Crystal record: YScC3N6 (Cm)

YScC3N6 was derived from Y2C3N6 (C2/m) by replacing 50% of the Y by Sc in an ordered pattern.

The geometry is from r2SCAN (VASP, 520 eV cutoff) under symmetry constraints. Single-point runs followed with the hybrid HSE06 (Quantum ESPRESSO). Values from PBEsol (VASP) follow a separate relaxation.

Computing times, on virtual CPUs of a shared Intel Xeon server
Method | k-points | One run
r2SCAN (VASP) | 6×5×6 | not given
PBEsol (VASP) | 6×5×6 | not given
OFR2 (VASP) | 6×5×6 | not given
GLLB-SC (GPAW) | 6×5×6 | 16 min on 2 CPUs
HSE06 (Quantum ESPRESSO) | 4×3×4 | not given
DD-RSH-CAM (VASP) | 4×3×4 | not given
One run is the wall time to compute the 11-atom cell from scratch, at fixed geometry with those k-points, plus any analysis of its bands, orbitals and charges, which differs between methods. One run of DD-RSH-CAM (VASP) leaves out the run for its permittivity.

The formation energy's elemental references include diamond-cubic C.

data_YScC3N6
_symmetry_space_group_name_H-M 'Cm'
_symmetry_Int_Tables_number 8
_cell_length_a 13.93
_cell_length_b 3.661
_cell_length_c 5.146
_cell_angle_alpha 90
_cell_angle_beta 95.62
_cell_angle_gamma 90
loop_
_atom_site_label
_atom_site_fract_x
_atom_site_fract_y
_atom_site_fract_z
C1 0.0058 0 0.0023
C2 0.3254 0 0.9042
C3 0.669 0 0.0935
N1 0.0179 0 0.2407
N2 0.9932 0 0.7627
N3 0.303 0 0.6653
N4 0.6856 0 0.3362
N5 0.3448 0 0.1378
N6 0.656 0 0.8575
Sc1 0.1334 0 0.5675
Y1 0.866 0 0.4323

Property | r2SCAN | HSE06 | PBEsol
Band gap (eV) | 2.37 | 3.17 | 2.01
Formation energy (eV/atom) | −0.925 | n/a | −0.805
Volume per atom (Å³) | 11.87 | n/a | 11.61
Mean static permittivity | n/a | n/a | 13.5

In r2SCAN the gap is indirect; the valence edge is mainly N p; the conduction edge is mainly Sc d. GLLB-SC in the program GPAW disagrees on the band gap, giving 4.24 eV. The hybrid DD-RSH-CAM in the program VASP disagrees on the band gap, giving 4.04 eV.

At 0 K, PBEsol finds no imaginary vibration at the zone centre. Its r2SCAN energy of mixing from Y2C3N6 and Sc2C3N6 in the C2/m structure is +11 meV/atom.